Relaxed structures: WSSe

One point defect at a time was put into a sheet of WSSe: W vacancy; S-on-W antisite; Se vacancy. The perfect cell has 36 atoms. Its lattice was held, and the atoms relaxed.

A sheet of WSSe, relaxed in r2SCAN+D3(BJ)-ATM:
36
Lattice="9.7066 -5.6041 0 0 11.2082 0 0 0 16.2601" pbc="T T F"
S 8.089 -4.67 6.516
S 3.236 -1.868 6.516
S 6.471 -1.868 6.516
S 1.618 0.934 6.516
S 4.853 0.934 6.516
S 8.089 0.934 6.516
S 0 3.736 6.516
S 3.236 3.736 6.516
S 6.471 3.736 6.516
S 1.618 6.538 6.516
S 4.853 6.538 6.516
S 0 9.34 6.516
W 6.471 -3.736 8.044
W 1.618 -0.934 8.044
W 4.853 -0.934 8.044
W 8.089 -0.934 8.044
W 0 1.868 8.044
W 3.236 1.868 8.044
W 6.471 1.868 8.044
W 1.618 4.67 8.044
W 4.853 4.67 8.044
W 8.089 4.67 8.044
W 0 7.472 8.044
W 3.236 7.472 8.044
Se 8.089 -4.67 9.74
Se 3.236 -1.868 9.74
Se 6.471 -1.868 9.74
Se 1.618 0.934 9.74
Se 4.853 0.934 9.74
Se 8.089 0.934 9.74
Se 0 3.736 9.74
Se 3.236 3.736 9.74
Se 6.471 3.736 9.74
Se 1.618 6.538 9.74
Se 4.853 6.538 9.74
Se 0 9.34 9.74

A neutral W vacancy in a sheet of WSSe, 36-atom cell, relaxed in r2SCAN:
35
Lattice="9.7392 -5.6229 0 0 11.2459 0 0 0 16.2601" pbc="T T F"
S 3.306 -1.902 6.529
S 6.55 -1.907 6.537
S 1.731 0.875 6.495
S 4.924 0.9 6.529
S 8.121 1.003 6.529
S 3.189 3.716 6.537
S 6.433 3.721 6.529
S 0 3.873 6.495
S 4.816 6.523 6.529
S 8.008 6.498 6.495
S 1.618 6.626 6.529
S 0 9.437 6.537
W 1.699 -0.916 8.023
W 8.172 -0.882 8.023
W 3.266 1.798 8.023
W 1.567 4.741 8.023
W 8.04 4.707 8.023
W 6.473 7.421 8.023
W 4.912 -0.962 8.059
W 6.493 1.874 8.069
W 4.827 4.661 8.059
W 0 7.546 8.059
W 3.246 7.497 8.069
Se 6.559 -1.913 9.712
Se 1.634 0.931 9.718
Se 3.18 3.71 9.712
Se 0 3.761 9.718
Se 8.106 6.554 9.718
Se 0 9.448 9.712
Se 3.28 -1.879 9.759
Se 4.89 0.91 9.759
Se 8.129 0.968 9.759
Se 6.459 3.744 9.759
Se 4.849 6.533 9.759
Se 1.61 6.591 9.759

A neutral S-on-W antisite in a sheet of WSSe, 36-atom cell, relaxed in r2SCAN:
36
Lattice="9.7392 -5.6229 0 0 11.2459 0 0 0 16.2601" pbc="T T F"
S 6.487 -1.919 6.545
S 9.663 -1.71 6.474
S 1.719 0.803 6.474
S 4.891 0.903 6.512
S 8.079 1.006 6.521
S 3.218 3.741 6.513
S 6.422 3.729 6.539
S 9.689 3.78 6.545
S 4.809 6.522 6.539
S 1.596 6.61 6.512
S 3.28 9.319 6.521
S 8.036 6.523 6.634
W 8.063 -0.859 8.027
W 3.287 1.814 8.03
S 0.724 2.302 7.98
W 1.584 4.764 8.03
W 1.657 10.237 8.027
W 4.873 -0.961 8.058
W 6.45 1.873 8.065
W 9.712 1.903 8.058
W 4.818 4.665 8.071
W 8.017 4.68 8.077
W 6.431 7.428 8.077
W 3.216 7.475 8.065
Se 6.495 -1.906 9.735
Se 9.662 -1.811 9.695
Se 1.631 0.852 9.695
Se 3.183 3.721 9.742
Se 9.705 3.781 9.735
Se 4.858 0.907 9.766
Se 8.088 0.978 9.762
Se 6.422 3.726 9.78
Se 4.807 6.524 9.78
Se 7.996 6.5 9.807
Se 1.584 6.579 9.766
Se 3.26 9.341 9.762

A neutral S-on-W antisite in a sheet of WSSe, 36-atom cell, relaxed in PBEsol:
36
Lattice="9.6209 -5.5546 0 0 11.1093 0 0 0 16.2601" pbc="T T F"
S 9.545 -1.683 6.447
S 1.704 0.789 6.447
S 6.398 -1.9 6.535
S 4.836 0.894 6.499
S 7.978 0.994 6.505
S 3.191 3.703 6.499
S 6.358 3.695 6.541
S 9.563 3.727 6.535
S 4.768 6.45 6.541
S 1.581 6.532 6.499
S 3.238 9.203 6.505
S 8.015 -4.621 6.718
S 0.693 2.261 7.914
W 7.953 -0.852 8.018
W 3.245 1.801 8.018
W 1.571 4.701 8.018
W 1.627 10.104 8.018
W 4.805 -0.946 8.055
W 6.374 1.851 8.066
W 9.593 1.871 8.055
W 4.765 4.612 8.078
W 7.935 4.619 8.099
W 3.178 7.385 8.066
W 6.357 7.354 8.099
Se 9.535 -1.832 9.667
Se 1.57 0.856 9.667
Se 3.135 3.671 9.746
Se 6.407 -1.868 9.753
Se 4.785 0.902 9.773
Se 7.99 0.954 9.772
Se 6.348 3.681 9.801
Se 9.595 3.719 9.753
Se 4.75 6.448 9.801
Se 1.562 6.484 9.773
Se 3.21 9.234 9.772
Se 7.892 6.417 9.867

A neutral Se vacancy in a sheet of WSSe, 36-atom cell, relaxed in r2SCAN:
35
Lattice="9.7392 -5.6229 0 0 11.2459 0 0 0 16.2601" pbc="T T F"
S 1.623 0.937 6.372
S 8.133 -4.664 6.514
S 6.494 -1.875 6.547
S 9.729 -1.9 6.514
S 4.853 0.959 6.514
S 3.257 3.723 6.514
S 6.492 3.748 6.547
S 1.623 6.561 6.547
S 0.027 9.375 6.514
S 3.219 9.375 6.514
S 8.116 0.937 6.554
S 4.87 6.56 6.554
W 4.842 -0.921 8.039
W 1.623 -0.823 7.985
W 0.099 1.817 7.985
W 3.148 1.817 7.985
W 1.623 4.654 8.039
W 8.143 4.701 8.039
W 6.506 -3.748 8.07
W 8.122 -0.949 8.07
W 6.48 1.875 8.07
W 4.863 4.674 8.07
W 0.007 7.508 8.07
W 3.24 7.508 8.07
Se 8.218 -4.683 9.725
Se 3.193 -1.788 9.725
Se 4.768 0.94 9.725
Se 0.048 3.659 9.725
Se 3.198 3.659 9.725
Se 0.053 9.458 9.725
Se 6.475 -1.864 9.751
Se 8.116 0.937 9.765
Se 6.51 3.759 9.751
Se 1.623 6.54 9.751
Se 4.87 6.56 9.765

A neutral Se vacancy in a sheet of WSSe, 36-atom cell, relaxed in PBEsol:
35
Lattice="9.6209 -5.5546 0 0 11.1093 0 0 0 16.2601" pbc="T T F"
S 1.603 0.926 6.371
S 8.033 -4.605 6.507
S 6.416 -1.853 6.539
S 9.608 -1.877 6.507
S 4.795 0.95 6.507
S 8.017 0.926 6.543
S 3.22 3.678 6.507
S 6.412 3.702 6.539
S 1.603 6.482 6.539
S 4.81 6.48 6.543
S 0.028 9.259 6.507
S 3.179 9.259 6.507
W 4.783 -0.91 8.037
W 1.603 -0.819 7.987
W 0.092 1.798 7.987
W 3.115 1.798 7.987
W 1.603 4.597 8.037
W 8.045 4.645 8.037
W 6.425 -3.705 8.069
W 8.024 -0.934 8.069
W 6.403 1.85 8.069
W 4.803 4.62 8.069
W 0.004 7.417 8.069
W 3.203 7.417 8.069
Se 8.113 -4.625 9.736
Se 3.156 -1.771 9.736
Se 4.715 0.929 9.736
Se 0.045 3.619 9.736
Se 3.162 3.619 9.736
Se 0.051 9.338 9.736
Se 6.395 -1.84 9.759
Se 8.017 0.926 9.775
Se 6.433 3.714 9.759
Se 1.603 6.458 9.759
Se 4.81 6.48 9.775

A neutral Se vacancy in a sheet of WSSe, 36-atom cell, relaxed in r2SCAN+D3(BJ)-ATM:
35
Lattice="9.7066 -5.6041 0 0 11.2082 0 0 0 16.2601" pbc="T T F"
S 1.618 0.934 6.369
S 8.105 -4.649 6.513
S 6.473 -1.869 6.545
S 9.696 -1.893 6.513
S 4.837 0.956 6.513
S 3.246 3.711 6.513
S 6.47 3.735 6.545
S 1.618 6.54 6.545
S 0.027 9.343 6.513
S 3.209 9.343 6.513
S 8.089 0.934 6.552
S 4.853 6.538 6.552
W 4.827 -0.919 8.039
W 1.618 -0.82 7.985
W 0.099 1.811 7.985
W 3.136 1.811 7.985
W 1.618 4.639 8.039
W 8.115 4.685 8.039
W 6.484 -3.736 8.071
W 8.095 -0.945 8.071
W 6.458 1.868 8.071
W 4.847 4.659 8.071
W 0.007 7.483 8.071
W 3.229 7.483 8.071
Se 8.191 -4.667 9.727
Se 3.182 -1.781 9.727
Se 4.751 0.937 9.727
Se 0.048 3.646 9.727
Se 3.187 3.646 9.727
Se 0.053 9.427 9.727
Se 6.454 -1.858 9.754
Se 8.089 0.934 9.767
Se 6.489 3.746 9.754
Se 1.618 6.518 9.754
Se 4.853 6.538 9.767
